Relaxed structures: Al3NP2

A uniaxial stress strained Al3NP2 along [100]. Positive strain is tensile. Indices refer to the conventional cell of the ordered crystal (C222). The atoms and the rest of the lattice relaxed, so that the only stress is the imposed one.

Al3NP2 (C222), -2% uniaxial strain along [100], relaxed in PBEsol (VASP):
{"group": "C222", "cell": {"a": 4.991, "b": 15.274, "c": 5.143}, "sites": [["Al", "4k", 0.25, 0.25, 0.6921], ["Al", "8l", 0.2145, 0.4038, 0.2734], ["N", "4h", 0, 0.3269, 0.5], ["P", "2b", 0, 0.5, 0], ["P", "2d", 0, 0, 0.5], ["P", "4g", 0, 0.1735, 0]]}

Al3NP2 (C222), -1% uniaxial strain along [100], relaxed in PBEsol (VASP):
{"group": "C222", "cell": {"a": 5.042, "b": 15.219, "c": 5.125}, "sites": [["Al", "4k", 0.25, 0.25, 0.692], ["Al", "8l", 0.2148, 0.4037, 0.2735], ["N", "4h", 0, 0.3269, 0.5], ["P", "2b", 0, 0.5, 0], ["P", "2d", 0, 0, 0.5], ["P", "4g", 0, 0.1735, 0]]}

Al3NP2 (C222), +1% uniaxial strain along [100], relaxed in PBEsol (VASP):
{"group": "C222", "cell": {"a": 5.144, "b": 15.115, "c": 5.091}, "sites": [["Al", "4k", 0.25, 0.25, 0.6918], ["Al", "8l", 0.2155, 0.4036, 0.2739], ["N", "4h", 0, 0.327, 0.5], ["P", "2b", 0, 0.5, 0], ["P", "2d", 0, 0, 0.5], ["P", "4g", 0, 0.1736, 0]]}

Al3NP2 (C222), +2% uniaxial strain along [100], relaxed in PBEsol (VASP):
{"group": "C222", "cell": {"a": 5.195, "b": 15.064, "c": 5.076}, "sites": [["Al", "4k", 0.25, 0.25, 0.6917], ["Al", "8l", 0.2158, 0.4036, 0.274], ["N", "4h", 0, 0.327, 0.5], ["P", "2b", 0, 0.5, 0], ["P", "2d", 0, 0, 0.5], ["P", "4g", 0, 0.1737, 0]]}

Al3NP2 (C222), +2% uniaxial strain along [100], other dimensions held, relaxed in PBEsol (VASP):
{"group": "C222", "cell": {"a": 5.195, "b": 15.166, "c": 5.108}, "sites": [["Al", "4k", 0.25, 0.25, 0.6921], ["Al", "8l", 0.2158, 0.4037, 0.2738], ["N", "4h", 0, 0.327, 0.5], ["P", "2b", 0, 0.5, 0], ["P", "2d", 0, 0, 0.5], ["P", "4g", 0, 0.1736, 0]]}
